Relaxed structures: Zn2SeTe

A uniaxial stress strained Zn2SeTe along [0001]. Positive strain is tensile. The atoms and the rest of the lattice relaxed, so that the only stress is the imposed one.

Zn2SeTe (P3m1), relaxed in r2SCAN (VASP):
{"group": "P3m1", "cell": {"a": 4.161, "c": 20.51}, "sites": [["Se", "1a", 0, 0, 0.2049], ["Se", "1a", 0, 0, 0.8714], ["Se", "1c", "2/3", "1/3", 0.7147], ["Te", "1a", 0, 0, 0.5491], ["Te", "1c", "2/3", "1/3", 0.0392], ["Te", "1c", "2/3", "1/3", 0.3729], ["Zn", "1a", 0, 0, 0.3245], ["Zn", "1a", 0, 0, 0.6781], ["Zn", "1a", 0, 0, 0.991], ["Zn", "1c", "2/3", "1/3", 0.1682], ["Zn", "1c", "2/3", "1/3", 0.5014], ["Zn", "1c", "2/3", "1/3", 0.8348]]}

Zn2SeTe (P3m1), -1.2% uniaxial strain along [0001], relaxed in r2SCAN (VASP):
{"group": "P3m1", "cell": {"a": 4.172, "c": 20.264}, "sites": [["Se", "1a", 0, 0, 0.2041], ["Se", "1a", 0, 0, 0.871], ["Se", "1c", "2/3", "1/3", 0.7145], ["Te", "1a", 0, 0, 0.5488], ["Te", "1c", "2/3", "1/3", 0.0387], ["Te", "1c", "2/3", "1/3", 0.3723], ["Zn", "1a", 0, 0, 0.3246], ["Zn", "1a", 0, 0, 0.6787], ["Zn", "1a", 0, 0, 0.9916], ["Zn", "1c", "2/3", "1/3", 0.1684], ["Zn", "1c", "2/3", "1/3", 0.5017], ["Zn", "1c", "2/3", "1/3", 0.8356]]}

Zn2SeTe (P3m1), -1.2% uniaxial strain along [0001], relaxed in PBE (VASP):
{"group": "P3m1", "cell": {"a": 4.224, "c": 20.486}, "sites": [["Se", "1a", 0, 0, 0.2045], ["Se", "1a", 0, 0, 0.871], ["Se", "1c", "2/3", "1/3", 0.714], ["Te", "1a", 0, 0, 0.5484], ["Te", "1c", "2/3", "1/3", 0.0388], ["Te", "1c", "2/3", "1/3", 0.3724], ["Zn", "1a", 0, 0, 0.3253], ["Zn", "1a", 0, 0, 0.6784], ["Zn", "1a", 0, 0, 0.9918], ["Zn", "1c", "2/3", "1/3", 0.1687], ["Zn", "1c", "2/3", "1/3", 0.5016], ["Zn", "1c", "2/3", "1/3", 0.8352]]}

Zn2SeTe (P3m1), -2.4% uniaxial strain along [0001], relaxed in r2SCAN (VASP):
{"group": "P3m1", "cell": {"a": 4.185, "c": 20.018}, "sites": [["Se", "1a", 0, 0, 0.2038], ["Se", "1a", 0, 0, 0.8704], ["Se", "1c", "2/3", "1/3", 0.7138], ["Te", "1a", 0, 0, 0.5483], ["Te", "1c", "2/3", "1/3", 0.0385], ["Te", "1c", "2/3", "1/3", 0.3718], ["Zn", "1a", 0, 0, 0.3252], ["Zn", "1a", 0, 0, 0.6793], ["Zn", "1a", 0, 0, 0.992], ["Zn", "1c", "2/3", "1/3", 0.1693], ["Zn", "1c", "2/3", "1/3", 0.502], ["Zn", "1c", "2/3", "1/3", 0.8357]]}

Zn2SeTe (P3m1), -2.4% uniaxial strain along [0001], relaxed in PBE (VASP):
{"group": "P3m1", "cell": {"a": 4.237, "c": 20.237}, "sites": [["Se", "1a", 0, 0, 0.2039], ["Se", "1a", 0, 0, 0.8704], ["Se", "1c", "2/3", "1/3", 0.7136], ["Te", "1a", 0, 0, 0.5482], ["Te", "1c", "2/3", "1/3", 0.0384], ["Te", "1c", "2/3", "1/3", 0.3719], ["Zn", "1a", 0, 0, 0.3256], ["Zn", "1a", 0, 0, 0.679], ["Zn", "1a", 0, 0, 0.9921], ["Zn", "1c", "2/3", "1/3", 0.1691], ["Zn", "1c", "2/3", "1/3", 0.5021], ["Zn", "1c", "2/3", "1/3", 0.8356]]}

Zn2SeTe (P3m1), -3.6% uniaxial strain along [0001], relaxed in r2SCAN (VASP):
{"group": "P3m1", "cell": {"a": 4.198, "c": 19.772}, "sites": [["Se", "1a", 0, 0, 0.2034], ["Se", "1a", 0, 0, 0.8696], ["Se", "1c", "2/3", "1/3", 0.7131], ["Te", "1a", 0, 0, 0.548], ["Te", "1c", "2/3", "1/3", 0.0379], ["Te", "1c", "2/3", "1/3", 0.3716], ["Zn", "1a", 0, 0, 0.3259], ["Zn", "1a", 0, 0, 0.6798], ["Zn", "1a", 0, 0, 0.9921], ["Zn", "1c", "2/3", "1/3", 0.1697], ["Zn", "1c", "2/3", "1/3", 0.5028], ["Zn", "1c", "2/3", "1/3", 0.8359]]}

Zn2SeTe (P3m1), -3.6% uniaxial strain along [0001], relaxed in PBE (VASP):
{"group": "P3m1", "cell": {"a": 4.25, "c": 19.989}, "sites": [["Se", "1a", 0, 0, 0.2033], ["Se", "1a", 0, 0, 0.8697], ["Se", "1c", "2/3", "1/3", 0.7131], ["Te", "1a", 0, 0, 0.5478], ["Te", "1c", "2/3", "1/3", 0.0379], ["Te", "1c", "2/3", "1/3", 0.3715], ["Zn", "1a", 0, 0, 0.326], ["Zn", "1a", 0, 0, 0.6797], ["Zn", "1a", 0, 0, 0.9924], ["Zn", "1c", "2/3", "1/3", 0.1697], ["Zn", "1c", "2/3", "1/3", 0.5027], ["Zn", "1c", "2/3", "1/3", 0.8361]]}

Zn2SeTe (P3m1), -3.6% uniaxial strain along [0001], other dimensions held, relaxed in r2SCAN (VASP):
{"group": "P3m1", "cell": {"a": 4.16, "c": 19.772}, "sites": [["Se", "1a", 0, 0, 0.2035], ["Se", "1a", 0, 0, 0.8698], ["Se", "1c", "2/3", "1/3", 0.7133], ["Te", "1a", 0, 0, 0.5483], ["Te", "1c", "2/3", "1/3", 0.0383], ["Te", "1c", "2/3", "1/3", 0.3719], ["Zn", "1a", 0, 0, 0.3256], ["Zn", "1a", 0, 0, 0.6796], ["Zn", "1a", 0, 0, 0.9919], ["Zn", "1c", "2/3", "1/3", 0.1697], ["Zn", "1c", "2/3", "1/3", 0.5023], ["Zn", "1c", "2/3", "1/3", 0.8358]]}

Zn2SeTe (P3m1), -3.6% uniaxial strain along [0001], other dimensions held, relaxed in PBE (VASP):
{"group": "P3m1", "cell": {"a": 4.213, "c": 19.989}, "sites": [["Se", "1a", 0, 0, 0.2034], ["Se", "1a", 0, 0, 0.8699], ["Se", "1c", "2/3", "1/3", 0.7133], ["Te", "1a", 0, 0, 0.5482], ["Te", "1c", "2/3", "1/3", 0.0382], ["Te", "1c", "2/3", "1/3", 0.3718], ["Zn", "1a", 0, 0, 0.3256], ["Zn", "1a", 0, 0, 0.6796], ["Zn", "1a", 0, 0, 0.9921], ["Zn", "1c", "2/3", "1/3", 0.1695], ["Zn", "1c", "2/3", "1/3", 0.5024], ["Zn", "1c", "2/3", "1/3", 0.836]]}
